Relaxed structures: Al2SnWO8

Shear strain was applied to Al2SnWO8 between [100] and [010]. The strain is the decrease of the right angle between them, in hundredths of a radian. Indices refer to the conventional cell of the ordered crystal (Cm). Only the atoms relaxed in the strained cells.

Al2SnWO8 (Cm), +1.12% shear strain between [100] and [010], relaxed in PBE (VASP):
12
Lattice="6.1612 -1.8742 -0.0001 6.1825 1.9433 -0.0001 -1.9849 -0.0111 6.2221" pbc="T T T"
O 11.303 0.056 0.733
O 3.01 0.017 0.82
Al 9.496 0.05 1.123
O 7.598 0.053 1.196
Sn 0.835 0.021 1.515
O 9.638 0.042 3.042
O 0.6 0.026 3.401
W 9.496 0.036 4.839
O 2.964 0.007 4.922
Al 0.823 0.009 5.107
O -1.093 -0.014 5.338
O 7.483 0.045 5.298

Al2SnWO8 (Cm), +2.25% shear strain between [100] and [010], relaxed in PBE (VASP):
12
Lattice="6.1504 -1.8393 -0.0001 6.1933 1.9781 -0.0001 -1.9849 -0.0223 6.2221" pbc="T T T"
O 11.304 0.111 0.733
O 3.01 0.034 0.82
Al 9.496 0.1 1.123
O 7.599 0.106 1.197
Sn 0.834 0.042 1.514
O 9.639 0.084 3.042
O 0.599 0.052 3.401
W 9.496 0.074 4.839
O 2.964 0.015 4.922
Al 0.823 0.017 5.106
O -1.092 -0.028 5.338
O 7.483 0.091 5.297

Al2SnWO8 (Cm), +3.38% shear strain between [100] and [010], relaxed in PBE (VASP):
12
Lattice="6.1396 -1.8044 -0.0001 6.2041 2.013 -0.0001 -1.9849 -0.0335 6.2221" pbc="T T T"
O 11.304 0.167 0.733
O 3.009 0.052 0.819
Al 9.496 0.15 1.123
O 7.599 0.159 1.198
Sn 0.834 0.064 1.514
O 9.639 0.126 3.042
O 0.596 0.078 3.401
W 9.496 0.111 4.839
O 2.963 0.022 4.922
Al 0.823 0.026 5.106
O -1.092 -0.041 5.338
O 7.484 0.136 5.297
